LiNaBi2Te4 (P2/m)

LiNaBi2Te4 was derived from LiAgBi2Se4 (P2/m) by replacing Ag by Na, then replacing Se by Te.

The geometry is from PBEsol (VASP, 520 eV cutoff) under symmetry constraints. Single-point runs followed with the hybrid HSE06 (VASP). Values from the machine-learned potential PET-MAD-S 1.6 follow a separate relaxation.

Computing times, on virtual CPUs of a shared Intel Xeon server
Method | k-points | One run
PBEsol (VASP) | 4×7×4 | not given
r2SCAN (GPAW) | 4×7×4 | 3.4 min on 6 CPUs
mTASK (VASP) | 4×7×4 | not given
HSE06 (VASP) | 2×4×2 | not given
DSH (VASP) | 2×4×2 | not given
PET-MAD-S 1.6 | n/a | under 1 s on 1 CPU
One run is the wall time to compute the 8-atom cell from scratch, at fixed geometry with those k-points, plus any analysis of its bands, orbitals and charges, which differs between methods. One run of DSH (VASP) leaves out the run for its permittivity.

Spin-orbit coupling is left out of the properties listed below, though the crystal holds Bi and Te.

{"space_group": "P2/m (No. 10)", "abc_angstrom": [7.623, 4.402, 7.667], "angles": [90, 109.28, 90], "sites": [["Li", "1a", 0, 0, 0], ["Te", "2m", 0.2438, 0, 0.7498], ["Te", "2n", 0.2435, 0.5, 0.2469], ["Na", "1e", 0.5, 0.5, 0], ["Bi", "1f", 0, 0.5, 0.5], ["Bi", "1g", 0.5, 0, 0.5]]}

Na has 6 Te at 3.14 Å; Li has 6 Te at 3.08 to 3.09 Å; Bi has 6 Te at 3.10 to 3.15 Å.

At 0 K, PBEsol finds no imaginary vibration at the zone centre, though PET-MAD-S 1.6 finds a vibration that is very soft or unstable.

Property | PBEsol | HSE06 | PET-MAD-S 1.6
Band gap (eV) | 1.04 | 1.61 | n/a
Formation energy (eV/atom) | −0.511 | n/a | −0.628
Volume per atom (Å³) | 30.36 | n/a | 31.55
Bulk modulus (GPa) | 31 | n/a | 29
Harmonic-mean electron mass (m_e) | 0.140 | n/a | n/a
Shear modulus (GPa) | 18 | n/a | 18

In PBEsol the gap is indirect; the valence edge is mainly Te p; the conduction edge is mainly Bi p and Te s. mTASK in the program VASP disagrees on the band gap, giving 2.08 eV.